Relaxed structures: VOCl

The amount of S in a sheet of VOCl was varied, by putting it in place of one Cl atom in cells of 24 and 12 atoms. In each cell the atoms and the in-plane lattice relaxed.

S substituting for Cl in a sheet of VOCl, 12.5% S, spin-polarized, relaxed in PBEsol (VASP):
24
Lattice="0 -7.599 0 6.4881 3.7995 0 0 0 18.1499" pbc="T T F"
S 1.622 -5.699 6.449
Cl 1.622 -1.9 6.6
Cl 4.898 -1.9 6.595
Cl 4.834 1.9 6.595
V 0.197 -5.699 8.12
V 3.047 -5.699 8.12
V 3.286 -1.9 8.269
V 6.446 1.9 8.269
O 0.013 -7.573 8.644
O 0.013 -3.826 8.644
O 3.231 -3.826 8.644
O 3.231 0.026 8.644
O 1.622 -5.699 9.539
O 1.622 -1.9 9.502
O 4.846 -1.9 9.563
O 4.886 1.9 9.563
V 4.866 -3.8 9.868
V 4.866 0 9.868
V 1.622 -3.777 9.957
V 1.622 -0.023 9.957
Cl 3.261 -3.791 11.597
Cl 6.471 -3.809 11.597
Cl 3.261 -0.009 11.597
Cl 6.471 0.009 11.597

S substituting for Cl in a sheet of VOCl, 25% S, spin-polarized, relaxed in PBEsol (VASP):
12
Lattice="-3.2082 3.8028 0 -3.2082 -3.8028 0 0 0 18.1499" pbc="T T F"
S -1.604 -1.901 6.494
Cl -1.604 1.901 6.621
V -3.039 -1.901 8.163
V -3.377 1.901 8.163
O -3.208 0 8.65
O 0 0 8.65
O -1.604 -1.901 9.565
O -1.604 1.901 9.564
V -4.812 -0.061 9.907
V -1.604 0.061 9.907
Cl -3.208 0 11.608
Cl 0 0 11.608
